Relaxed structures: TaW2Mo5

In TaW2Mo5, a fraction x of the W atoms was replaced by Ti. Every composition used one cell of 16 atoms with 4 of these sites, and the atoms and the lattice relaxed.

Ta2TiW3Mo10 (Pmmm), relaxed in PBEsol:
{"group": "Pmmm", "cell": {"a": 6.298, "b": 6.298, "c": 6.298}, "sites": [["Mo", "8A", 0.252, 0.252, 0.2497], ["Mo", "1b", 0.5, 0, 0], ["Mo", "1g", 0, 0.5, 0.5], ["Ta", "1a", 0, 0, 0], ["Ta", "1c", 0, 0, 0.5], ["Ti", "1h", 0.5, 0.5, 0.5], ["W", "1d", 0.5, 0, 0.5], ["W", "1e", 0, 0.5, 0], ["W", "1f", 0.5, 0.5, 0]]}

TaTiWMo5 (P42/mmc), relaxed in PBEsol:
{"group": "P4_2/mmc", "cell": {"a": 6.299, "c": 6.289}, "sites": [["Mo", "2d", 0, 0.5, 0.5], ["Mo", "8n", 0.2525, 0.2525, 0.25], ["Ta", "2a", 0, 0, 0], ["Ti", "2c", 0, 0.5, 0], ["W", "2b", 0.5, 0.5, 0]]}

Ta2Ti3WMo10 (Pmmm), relaxed in PBEsol:
{"group": "Pmmm", "cell": {"a": 6.287, "b": 6.289, "c": 6.291}, "sites": [["Mo", "8A", 0.252, 0.2494, 0.2522], ["Mo", "1b", 0.5, 0, 0], ["Mo", "1g", 0, 0.5, 0.5], ["Ta", "1a", 0, 0, 0], ["Ta", "1e", 0, 0.5, 0], ["Ti", "1c", 0, 0, 0.5], ["Ti", "1f", 0.5, 0.5, 0], ["Ti", "1h", 0.5, 0.5, 0.5], ["W", "1d", 0.5, 0, 0.5]]}
